Relaxed structures: CdZn5O6

In CdZn5O6, a fraction x of the O atoms was replaced by S. Every composition used one cell of 12 atoms with 6 of these sites, and the atoms and the lattice relaxed.

CdZn5S5O (P3m1), unstable to distortion according to a learned potential, relaxed in LDA:
{"group": "P3m1", "cell": {"a": 3.702, "c": 18.284}, "sites": [["Cd", "1b", "1/3", "2/3", 0.3282], ["O", "1b", "1/3", "2/3", 0.1185], ["S", "1b", "1/3", "2/3", 0.4629], ["S", "1b", "1/3", "2/3", 0.801], ["S", "1c", "2/3", "1/3", 0.2658], ["S", "1c", "2/3", "1/3", 0.632], ["S", "1c", "2/3", "1/3", 0.9698], ["Zn", "1b", "1/3", "2/3", 0.0136], ["Zn", "1b", "1/3", "2/3", 0.6757], ["Zn", "1c", "2/3", "1/3", 0.1419], ["Zn", "1c", "2/3", "1/3", 0.5067], ["Zn", "1c", "2/3", "1/3", 0.8446]]}

CdZn5S6 (P3m1), relaxed in LDA:
{"group": "P3m1", "cell": {"a": 3.782, "c": 18.788}, "sites": [["Cd", "1b", "1/3", "2/3", 0.3379], ["S", "1b", "1/3", "2/3", 0.119], ["S", "1b", "1/3", "2/3", 0.4695], ["S", "1b", "1/3", "2/3", 0.7942], ["S", "1c", "2/3", "1/3", 0.2803], ["S", "1c", "2/3", "1/3", 0.6319], ["S", "1c", "2/3", "1/3", 0.9566], ["Zn", "1b", "1/3", "2/3", 0.672], ["Zn", "1b", "1/3", "2/3", 0.9967], ["Zn", "1c", "2/3", "1/3", 0.1587], ["Zn", "1c", "2/3", "1/3", 0.5096], ["Zn", "1c", "2/3", "1/3", 0.8343]]}
